CoNi3Au3In3 (P3m1)

CoNi3Au3In3 was built from PdNi3Au3In3 (P3m1; itself made from Ni2In3 by substitution) by replacing Pd by Co.

How was it computed?
r2SCAN: meta-GGA DFT (VASP), gave the structure
PBEsol: plane-wave DFT (VASP), relaxed for itself
SevenNet-l3i5: machine-learned potential, relaxed for itself
TASK: meta-GGA DFT (VASP), at the r2SCAN geometry

Computing times, on virtual CPUs of a shared Intel Xeon server
Method | k-points | One run
r2SCAN (VASP) | 9×9×3 | not given
r2SCAN (GPAW) | 9×9×3 | 18 min on 8 CPUs
PBEsol (VASP) | 9×9×3 | not given
TASK (VASP) | 9×9×3 | not given
SevenNet-l3i5 | n/a | under 1 s on 1 CPU
One run is the wall time to compute the 10-atom cell from scratch, at fixed geometry with those k-points, plus any analysis of its bands, orbitals and charges, which differs between methods.

r2SCAN tends to overstate a metal's moments. TASK is a meta-GGA for band gaps, whose exchange depends strongly on the kinetic energy density, with LDA correlation. The density of states is a broadened average over interpolated bands, and can be 20% or more from the value at the Fermi level itself. The spins were started parallel, and another order may lie lower.

Where are the atoms?
The crystal is trigonal (P3m1). Its primitive cell in extended XYZ format, in Å:
10
Lattice="2.1456 3.7163 0 -4.2912 0 0 0 0 10.5335" pbc="T T T"
Ni 0 0 4.569
Ni 0 2.478 0.72
Ni 0 2.478 5.991
Co 0 0 9.88
In 0 0 1.983
In -2.146 1.239 10.423
In 0 0 7.148
Au 0 2.478 3.409
Au 0 2.478 8.614
Au -2.146 1.239 5.197

What does the calculation predict?
Property | r2SCAN | PBEsol | SevenNet-l3i5 | TASK
Formation energy (eV/atom) | −0.033 | −0.045 | −0.037 | n/a
Spin moment per atom (μB) | 0.15 | 0.02 | n/a | 0.19
Volume per atom (Å³) | 16.80 | 16.25 | 17.40 | n/a
Bulk modulus (GPa) | n/a | n/a | 106 | n/a
Density of states at E_F (states/eV per atom) | 0.57 | 0.70 | n/a | 0.64

It has no band gap in r2SCAN, and the states at the Fermi level are mainly Ni d and Co d.

What is known of its stability?
At 0 K, SevenNet-l3i5 finds no imaginary vibration in a supercell of 40 atoms.